Computed properties of NbVRuC (P-6m2)

This crystal was derived from NbMoRuC (P-6m2; itself made from Nb2AlC by substitution) by replacing Mo by V.

How was it computed?
The geometry is from r2SCAN (500 eV cutoff) under symmetry constraints. Values from PBEsol and the machine-learned potential PET-MAD-S 1.6 follow a separate relaxation.

Computing times, on virtual CPUs of a shared Intel Xeon (Granite Rapids) server
Method | k-points | One run
r2SCAN | 15×15×3 | 1.7 min on 1 CPU
PBEsol | 15×15×3 | 92 s on 1 CPU
PET-MAD-S 1.6 | n/a | under 1 s on 1 CPU
One run is the wall time to compute the 8-atom cell from scratch, at fixed geometry with those k-points, plus any analysis of its bands, orbitals and charges, which differs between methods.

The density of states is a broadened average over interpolated bands, and can be 20% or more from the value at the Fermi level itself. The formation energy's elemental references include diamond-cubic C.

Where are the atoms?
The crystal is hexagonal (P-6m2). Its primitive cell in POSCAR format:
NbVRuC
1.0
2.9612 0 0
-1.4806 2.5645 0
0 0 13.2395
C Nb V Ru
2 2 2 2
Direct
0 0 0.7346
0 0 0.2654
0.3333 0.6667 0.8363
0.3333 0.6667 0.1637
0.6667 0.3333 0.3466
0.6667 0.3333 0.6534
0.3333 0.6667 0.5
0.6667 0.3333 0

What does the calculation predict?
Property | Method and value
Formation energy (eV/atom) | r2SCAN gives −0.403, PBEsol gives −0.362, PET-MAD-S 1.6 gives −0.400
Volume per atom (Å³) | r2SCAN gives 12.57, PBEsol gives 12.33, PET-MAD-S 1.6 gives 12.57
Bulk modulus (GPa) | PBEsol gives 263, PET-MAD-S 1.6 gives 233
Density of states at E_F (states/eV per atom) | r2SCAN gives 0.67, PBEsol gives 0.71
Shear modulus (GPa) | PBEsol gives 79, PET-MAD-S 1.6 gives 72
Debye temperature from elasticity (K) | PBEsol gives 439, PET-MAD-S 1.6 gives 421

It has no band gap in r2SCAN, and the states at the Fermi level are mainly V d, Ru d and Nb d.

What is known of its stability?
At 0 K, PBEsol finds an imaginary vibration in a supercell of 144 atoms, which may only come from too few k-points.